Relaxed structures: Pt3Hg

Biaxial strain was applied to Pt3Hg in the (111) plane. Positive strain is tensile. The atoms and the rest of the lattice relaxed, so that the only stress is the imposed one.

Pt3Hg (Pm-3m), relaxed in LDA (GPAW):
{"group": "Pm-3m", "cell": {"a": 3.974}, "sites": [["Hg", "1a", 0, 0, 0], ["Pt", "3c", 0, 0.5, 0.5]]}

Pt3Hg (Pm-3m), relaxed in SCAN (VASP):
{"group": "Pm-3m", "cell": {"a": 3.998}, "sites": [["Hg", "1a", 0, 0, 0], ["Pt", "3c", 0, 0.5, 0.5]]}

Pt3Hg (Pm-3m), -0.8% biaxial strain in the (111) plane, relaxed in r2SCAN (VASP):
{"group": "R-3m", "cell": {"a": 5.667, "c": 7.081}, "sites": [["Hg", "3a", 0, 0, 0], ["Pt", "9e", 0, 0.5, 0]]}

Pt3Hg (Pm-3m), -0.8% biaxial strain in the (111) plane, relaxed in PBEsol (VASP):
{"group": "R-3m", "cell": {"a": 5.622, "c": 7.02}, "sites": [["Hg", "3a", 0, 0, 0], ["Pt", "9e", 0, 0.5, 0]]}

Pt3Hg (Pm-3m), -0.8% biaxial strain in the (111) plane, relaxed in SCAN (VASP):
{"group": "R-3m", "cell": {"a": 5.608, "c": 7.013}, "sites": [["Hg", "3a", 0, 0, 0], ["Pt", "9e", 0, 0.5, 0]]}

Pt3Hg (Pm-3m), +0.8% biaxial strain in the (111) plane, relaxed in r2SCAN (VASP):
{"group": "R-3m", "cell": {"a": 5.759, "c": 6.916}, "sites": [["Hg", "3a", 0, 0, 0], ["Pt", "9e", 0, 0.5, 0]]}

Pt3Hg (Pm-3m), +0.8% biaxial strain in the (111) plane, relaxed in PBEsol (VASP):
{"group": "R-3m", "cell": {"a": 5.713, "c": 6.864}, "sites": [["Hg", "3a", 0, 0, 0], ["Pt", "9e", 0, 0.5, 0]]}

Pt3Hg (Pm-3m), +0.8% biaxial strain in the (111) plane, relaxed in SCAN (VASP):
{"group": "R-3m", "cell": {"a": 5.699, "c": 6.836}, "sites": [["Hg", "3a", 0, 0, 0], ["Pt", "9e", 0, 0.5, 0]]}

Pt3Hg (Pm-3m), +1.6% biaxial strain in the (111) plane, relaxed in r2SCAN (VASP):
{"group": "R-3m", "cell": {"a": 5.804, "c": 6.84}, "sites": [["Hg", "3a", 0, 0, 0], ["Pt", "9e", 0, 0.5, 0]]}

Pt3Hg (Pm-3m), +1.6% biaxial strain in the (111) plane, relaxed in PBEsol (VASP):
{"group": "R-3m", "cell": {"a": 5.758, "c": 6.793}, "sites": [["Hg", "3a", 0, 0, 0], ["Pt", "9e", 0, 0.5, 0]]}

Pt3Hg (Pm-3m), +1.6% biaxial strain in the (111) plane, relaxed in LDA (GPAW):
{"group": "R-3m", "cell": {"a": 5.71, "c": 6.732}, "sites": [["Hg", "3a", 0, 0, 0], ["Pt", "9e", 0, 0.5, 0]]}

Pt3Hg (Pm-3m), +1.6% biaxial strain in the (111) plane, relaxed in SCAN (VASP):
{"group": "R-3m", "cell": {"a": 5.744, "c": 6.756}, "sites": [["Hg", "3a", 0, 0, 0], ["Pt", "9e", 0, 0.5, 0]]}

Pt3Hg (Pm-3m), +1.6% biaxial strain in the (111) plane, other dimensions held, relaxed in r2SCAN (VASP):
{"group": "R-3m", "cell": {"a": 5.804, "c": 6.997}, "sites": [["Hg", "3a", 0, 0, 0], ["Pt", "9e", 0, 0.5, 0]]}

Pt3Hg (Pm-3m), +1.6% biaxial strain in the (111) plane, other dimensions held, relaxed in PBEsol (VASP):
{"group": "R-3m", "cell": {"a": 5.758, "c": 6.941}, "sites": [["Hg", "3a", 0, 0, 0], ["Pt", "9e", 0, 0.5, 0]]}

Pt3Hg (Pm-3m), +1.6% biaxial strain in the (111) plane, other dimensions held, relaxed in SCAN (VASP):
{"group": "R-3m", "cell": {"a": 5.744, "c": 6.924}, "sites": [["Hg", "3a", 0, 0, 0], ["Pt", "9e", 0, 0.5, 0]]}

Pt3Hg (Pm-3m), +1.6% biaxial strain in the (111) plane, other dimensions held, relaxed in LDA (SIESTA):
{"group": "R-3m", "cell": {"a": 5.712, "c": 6.886}, "sites": [["Hg", "3a", 0, 0, 0], ["Pt", "9e", 0, 0.5, 0]]}
